Relaxed structures: ZnHgSTe

In ZnHgSTe, one Te atom in 7 was replaced by Sb or Bi. All runs used one cell of 28 atoms, in which the atoms and the lattice relaxed.

Sb substituting for Te in ZnHgSTe (R3m), 1 in 7, relaxed in PBE (VASP):
{"group": "R3", "cell": {"a": 11.37, "c": 21.092}, "sites": [["Hg", "3a", 0, 0, 0.8623], ["Hg", "9b", 0.0536, 0.2409, 0.5172], ["Hg", "9b", 0.141, 0.7136, 0.8496], ["S", "3a", 0, 0, 0.4755], ["S", "9b", 0.0478, 0.2406, 0.1433], ["S", "9b", 0.1433, 0.713, 0.4743], ["Sb", "3a", 0, 0, 0.9907], ["Te", "9b", 0.0478, 0.2382, 0.6523], ["Te", "9b", 0.144, 0.7156, 0.9851], ["Zn", "3a", 0, 0, 0.3652], ["Zn", "9b", 0.0471, 0.237, 0.0327], ["Zn", "9b", 0.1416, 0.7143, 0.3643]]}

Bi substituting for Te in ZnHgSTe (R3m), 1 in 7, relaxed in PBE (VASP):
{"group": "R3", "cell": {"a": 11.409, "c": 21.131}, "sites": [["Bi", "3a", 0, 0, 0.993], ["Hg", "3a", 0, 0, 0.8612], ["Hg", "9b", 0.0542, 0.2405, 0.5173], ["Hg", "9b", 0.1406, 0.7143, 0.8488], ["S", "3a", 0, 0, 0.4753], ["S", "9b", 0.0481, 0.2415, 0.1439], ["S", "9b", 0.1422, 0.7136, 0.4738], ["Te", "9b", 0.0474, 0.2368, 0.6523], ["Te", "9b", 0.1441, 0.7145, 0.9845], ["Zn", "3a", 0, 0, 0.365], ["Zn", "9b", 0.0493, 0.2462, 0.0338], ["Zn", "9b", 0.1409, 0.7141, 0.3641]]}
